Relaxed structures: MgHg2Zn3S6

One point defect at a time was put into MgHg2Zn3S6: S vacancy (site 5 of 6); Zn interstitial. The perfect cell has 24 atoms. Its lattice was held, and the atoms relaxed.

MgHg2Zn3S6 (Cm), relaxed in PBE:
{"group": "Cm", "cell": {"a": 20.82, "b": 3.984, "c": 6.565, "beta": 90.07}, "sites": [["Hg", "2a", 0.055, 0.5, 0.0034], ["Hg", "2a", 0.2776, 0.5, 0.5059], ["Mg", "2a", 0.4449, 0, 0.5004], ["S", "2a", 0.0584, 0.5, 0.396], ["S", "2a", 0.1191, 0, 0.8562], ["S", "2a", 0.2154, 0, 0.3557], ["S", "2a", 0.2779, 0.5, 0.8969], ["S", "2a", 0.3929, 0.5, 0.3613], ["S", "2a", 0.4365, 0, 0.8775], ["Zn", "2a", 0.1122, 0, 0.497], ["Zn", "2a", 0.223, 0, 0.9976], ["Zn", "2a", 0.3868, 0.5, 0.0023]]}

A neutral S vacancy (site 5 of 6) in MgHg2Zn3S6 (Cm), 24-atom cell, relaxed in PBE:
23
Lattice="0.004 3.9835 6.5649 -0.004 3.9835 -6.5649 -10.41 -1.9918 -0.0064" pbc="T T T"
S -7.879 1.994 -5.774
Zn -8.36 2.005 -3.529
Mg -1.138 1.982 -3.267
Hg -4.913 3.381 -3.037
S -9.112 0.004 -2.65
S -9.163 3.995 -2.667
S -2.257 3.959 -2.398
Zn -5.671 5.974 -0.164
Zn -2.327 0.001 -0.053
Hg -9.286 3.97 -0.065
Zn -2.332 3.979 -0.063
Hg -9.289 0.023 -0.046
Zn -5.581 1.988 0.544
S -4.574 -0.058 0.699
S -4.576 4.036 0.698
S -1.288 1.994 0.798
S -1.279 5.97 0.794
S -7.876 1.997 0.87
Zn -7.946 1.989 3.246
Mg -1.219 1.996 3.291
Hg -4.908 4.578 3.525
S -5.762 1.984 4.051
S -2.258 4.002 4.177

A neutral Zn interstitial in MgHg2Zn3S6 (Cm), 24-atom cell, relaxed in PBE:
25
Lattice="0.004 3.9835 6.5649 -0.004 3.9835 -6.5649 -10.41 -1.9918 -0.0064" pbc="T T T"
S -7.947 2.06 -5.885
Zn -7.895 2.078 -3.515
Hg -4.367 3.956 -3.374
Mg -0.881 1.985 -3.087
S -9.125 3.978 -2.76
S -5.808 2.043 -2.431
S -2.112 3.876 -2.096
Zn -8.398 0.026 -0.569
Zn -5.798 5.926 -0.18
Zn -5.609 2.045 -0.072
Hg -9.251 3.96 -0.147
Zn -2.483 -0.072 0.219
Hg -0.333 2.09 0.155
Zn -2.491 4.058 0.239
S -4.775 -0.096 0.617
S -7.817 1.94 0.666
S -4.743 4.084 0.707
S -1.246 5.969 0.969
S -2.434 1.96 1.564
Zn -7.896 1.887 3.022
Hg -4.473 3.999 3.319
Mg -1.167 1.983 3.625
S -8.807 3.97 3.691
S -5.8 1.933 4.052
S -2.119 4.075 4.454
